Hexagonal GdSm3Co14C6 from first principles

The starting structure is that of Sm2Co7B3 (P6/mmm), with the Sm on one of its sites replaced by Gd, and B replaced by C.

VASP relaxed the atoms and the lattice in PBE+U, with PBE PAW potentials (C, Co, Sm_3, Gd), a 520 eV cutoff, Gaussian smearing of 0.1 eV, U = 6 eV on Gd f and 6×6×2 k-points along the computed cell's own vectors. The spins are collinear and spin–orbit coupling is left out, so no moment has an orbital part. An atom's moment is the part within a sphere round it, so the atoms' moments needn't add up to the cell's. In a test, such moments on V to Ni lay typically 0.2 to 0.4 μB from measured ordered moments.

Computing times, on virtual CPUs of a shared Intel Xeon server
Method | k-points | Work | Runs | Total CPU time
PBE+U (VASP) | 6×6×2 | 1 cell of 24 atoms, relaxed | 4 | 7.4 h
A total includes any relaxation, mostly from another method's geometry, and further runs for band edges, spin states, other properties or references, whose cells and meshes can differ.

The 4f electrons of Sm are frozen in the core, as in Sm³⁺, so no computed moment includes theirs. By Hund's rules the free ion has 0.71 μB, from spin and orbit together, and a crystal's field can lower that. The PBE+U formation energy is against the pure elements, each relaxed by the same method, and has no fitted corrections. In a test on known compounds, such values lay typically 0.05 eV per atom from measured enthalpies, and over 0.18 in one case of ten. It doesn't show whether the crystal is stable against other compounds.

The crystal is hexagonal (P6/mmm). Its 24-atom cell in POSCAR format:
GdSm3Co14C6
1.0
5.0189 0 0
-2.5095 4.3465 0
0 0 12.5471
C Co Sm Gd
6 14 3 1
Direct
0.3333 0.6667 0.5
0.6667 0.3333 0.5
0.3333 0.6667 0.7326
0.6667 0.3333 0.7326
0.6667 0.3333 0.2674
0.3333 0.6667 0.2674
0.3333 0.6667 0
0.6667 0.3333 0
0.5 0 0.8354
0 0.5 0.8354
0.5 0.5 0.8354
0.5 0 0.1646
0 0.5 0.1646
0.5 0.5 0.1646
0.5 0 0.6171
0 0.5 0.6171
0.5 0.5 0.6171
0.5 0 0.3829
0 0.5 0.3829
0.5 0.5 0.3829
0 0 0.5
0 0 0.74
0 0 0.26
0 0 0

Spin moments in μB, without the 4f electrons of Sm, in the same order of atoms:
PBE+U: 0.00 0.00 0.01 0.01 0.01 0.01 −1.55 −1.55 −0.28 −0.28 −0.28 −0.28 −0.28 −0.28 0.08 0.08 0.08 0.08 0.08 0.08 0.00 0.06 0.06 6.98

Net spin moment of the 24-atom cell, without the 4f electrons of Sm: PBE+U gives 3.41 μB
Formation energy: PBE+U gives −0.073 eV/atom
Volume: PBE+U gives 11.40 Å³ per atom

In PBE+U the state given has antiparallel spins that don't cancel, and no gap or one of under 0.1 eV. Its spins started with sizes of 2.5 μB on Co and 7 μB on Gd. The crystal was first relaxed from a start with the spin of Gd opposed to those of the 3d metals, and two other patterns of signs were then tried at that geometry. Both ended with much the same moments as the first. An order that wasn't tried may lie lower. The relaxation kept the symmetry of the atoms and their starting spins. Any distortions of under 0.02 Å were then averaged out.